Sr2MgGa7 (C222)

Sr2MgGa7 was modelled from SrIn4 (I4/mmm) by replacing In by Ga, then replacing 12.5% of the Ga by Mg in an ordered pattern.

r2SCAN: meta-GGA DFT (our DFT code), gave the structure
HSE12s: hybrid DFT (our DFT code), relaxed for itself
PBEsol: plane-wave DFT (our DFT code), relaxed for itself
PET-MAD-S 1.6: machine-learned potential, relaxed for itself

Computing times, on virtual CPUs of a shared AMD EPYC server
Method | k-points | One run
r2SCAN (our DFT code) | 6×6×6 | 1.9 min on 1 CPU
PBEsol (our DFT code) | 6×6×6 | 74 s on 1 CPU
r2SCAN+D3(BJ) (VASP) | 6×6×6 | not given
HSE12s (our DFT code) | 6×6×6 | 78 s on 8 CPUs
PET-MAD-S 1.6 | n/a | under 1 s on 1 CPU
One run is the wall time to compute the 10-atom cell from scratch, at fixed geometry with those k-points, plus any analysis of its bands, orbitals and charges, which differs between methods.

HSE12s tends to make a metal's bands too wide and its moments too large, so a GGA is often nearer to measurement. HSE12s is a refit of the screened hybrid HSE06, with more exact exchange of half the range. The density of states is a broadened average over interpolated bands, and can be 20% or more from the value at the Fermi level itself.

The crystal is orthorhombic (C222). Its primitive cell in POSCAR format:
Sr2MgGa7
1.0
-2.2035 -2.2035 -5.5097
2.2035 2.2035 -5.5097
4.4056 -4.4056 0
Sr Mg Ga
2 1 7
Direct
0 0 0.0022
0.5 0.5 0.4978
0.5 0 0.75
0 0.5 0.25
0 0.5 0.75
0.5 0 0.25
0.1118 0.1177 0.4935
0.6177 0.6118 0.0065
0.3823 0.3882 0.0065
0.8882 0.8823 0.4935

At 0 K, r2SCAN finds no imaginary vibration at the zone centre.

Property | r2SCAN | HSE12s | PBEsol | PET-MAD-S 1.6
Formation energy (eV/atom) | −0.465 | n/a | −0.429 | −0.482
Volume per atom (Å³) | 21.39 | 21.83 | 21.01 | 21.29
Bulk modulus (GPa) | n/a | n/a | 53 | 49
Density of states within 0.4 eV of E_F (states/eV per atom) | 0.26 | 0.24 | 0.29 | n/a
Shear modulus (GPa) | n/a | n/a | 32 | 33
Debye temperature from elasticity (K) | n/a | n/a | 291 | 296

It has no band gap in r2SCAN. It has none in HSE12s either.